Trigonal MgPb3Sn2Se6 from first principles

The starting structure is that of PbSe (Fm-3m), with 1/6 of the Pb replaced by Mg and 1/3 of the Pb replaced by Sn in one ordered arrangement.

How was it computed?
The geometry is from r2SCAN (VASP, 450 eV cutoff) under symmetry constraints. Values from PBEsol (VASP) and the machine-learned potential PET-OMat-S follow a separate relaxation.

Computing times, on virtual CPUs of a shared Intel Xeon server
Method | k-points | One run
r2SCAN (VASP) | 7×7×1 | not given
r2SCAN (GPAW) | 7×7×1 | 5.9 min on 8 CPUs
PBEsol (VASP) | 7×7×1 | not given
MS2 (GPAW) | 7×7×1 | 7 min on 4 CPUs
PET-OMat-S | n/a | under 1 s on 1 CPU
One run is the wall time to compute the 12-atom cell from scratch, at fixed geometry with those k-points, plus any analysis of its bands, orbitals and charges, which differs between methods.

Where are the atoms?
data_MgPb3Sn2Se6
_symmetry_space_group_name_H-M 'P3m1'
_symmetry_Int_Tables_number 156
_cell_length_a 4.242
_cell_length_b 4.242
_cell_length_c 20.985
_cell_angle_alpha 90
_cell_angle_beta 90
_cell_angle_gamma 120
loop_
_atom_site_label
_atom_site_fract_x
_atom_site_fract_y
_atom_site_fract_z
Mg1 0 0 0.0013
Se1 0.6667 0.3333 0.0699
Se2 0 0 0.2482
Se3 0.3333 0.6667 0.414
Se4 0.6667 0.3333 0.5795
Se5 0 0 0.7553
Se6 0.3333 0.6667 0.9332
Sn1 0.6667 0.3333 0.3308
Sn2 0 0 0.497
Pb1 0.3333 0.6667 0.1601
Pb2 0.3333 0.6667 0.6678
Pb3 0.6667 0.3333 0.8427

Mg has 6 Se at 2.84 Å; Sn has 6 Se at 3.00 to 3.01 Å; Pb has 6 Se at 3.06 to 3.10 Å.

What does the calculation predict?
Property | r2SCAN | PBEsol | PET-OMat-S
Formation energy (eV/atom) | −0.694 | −0.608 | −0.616
Bulk modulus (GPa) | n/a | 56 | 47
Shear modulus (GPa) | n/a | 30 | 23

mBJ in the program VASP has no result, as it failed a test of convergence.

What is known of its stability?
At 0 K, PBEsol finds no imaginary vibration at the zone centre.